Monoclinic Sm4Fe3B5 from first principles

The starting structure is that of Ca4Ni3C5 (C2/m), with Ca replaced by Sm, Ni replaced by Fe, and C replaced by B.

VASP relaxed the atoms and the lattice in PBE, with PBE PAW potentials (B, Fe_pv, Sm_3), a 520 eV cutoff, Gaussian smearing of 0.1 eV and 7×7×3 k-points along the computed cell's own vectors. The spins are collinear and spin–orbit coupling is left out, so no moment has an orbital part. An atom's moment is the part within a sphere round it, so the atoms' moments needn't add up to the cell's. In a test, such moments on V to Ni lay typically 0.2 to 0.4 μB from measured ordered moments. In a test, a search of spin orders like the one below ended with antiparallel spins for three in four known antiferromagnets, and with parallel ones for seven in eight ferromagnets.

Computing times, on virtual CPUs of a shared server
Method | k-points | Work | Runs | Total CPU time
PBE (VASP) | 7×7×3 | 1 cell of 12 atoms, relaxed | 7 | 28 h
A total includes any relaxation, mostly from another method's geometry, and further runs for band edges, spin states, other properties or references, whose cells and meshes can differ.

A machine-learned potential finds that the relaxed structure, once disturbed, distorts and gains about 51 meV per atom or more. The atoms moved far, or the cell changed much in shape, as it relaxed. So its bonds may not be those of the starting structure. The 4f electrons of Sm are frozen in the core, as in Sm³⁺, so no computed moment includes theirs. By Hund's rules the free ion has 0.71 μB, from spin and orbit together, and a crystal's field can lower that. The PBE formation energy is against the pure elements, each relaxed by the same method, and has no fitted corrections. In a test on known compounds, such values lay typically 0.05 eV per atom from measured enthalpies, and over 0.18 in one case of ten. It doesn't show whether the crystal is stable against other compounds.

The crystal is monoclinic (C2/m). Its 12-atom cell in fractional coordinates:
a, b, c = 6.285, 6.285, 8.804 Å; α, β, γ = 104.09°, 104.09°, 36.71°
B 0.5471 0.5471 0.5834
B 0.5 0.5 0
B 0.3154 0.3154 0.3358
B 0.6846 0.6846 0.6642
B 0.4529 0.4529 0.4166
Fe 0.431 0.431 0.1776
Fe 0 0 0
Fe 0.569 0.569 0.8224
Sm 0.8888 0.8888 0.5921
Sm 0.267 0.267 0.853
Sm 0.733 0.733 0.147
Sm 0.1112 0.1112 0.4079

Spin moments in μB, without the 4f electrons of Sm, in the same order of atoms:
PBE: −0.01 −0.14 0.01 0.01 −0.01 1.76 2.22 1.76 −0.05 −0.14 −0.14 −0.05

Property | Method and value
Net spin moment of the 12-atom cell, without the 4f electrons of Sm | PBE gives 4.80 μB
Formation energy | PBE gives −0.085 eV/atom
Volume | PBE gives 16.74 Å³ per atom

In PBE the state given has parallel spins, and no gap or one of under 0.1 eV. Its spins started with sizes of 3 μB on Fe. The crystal was first relaxed from a start with parallel spins, and two other patterns of signs were then tried at that geometry. The first state is the one given. The nearest other had antiparallel spins that cancel, and lay within 1 meV per atom of Fe of it, above or below. So small a difference leaves the true order open. The relaxation kept the symmetry of the atoms and their starting spins. Any distortions of under 0.02 Å were then averaged out.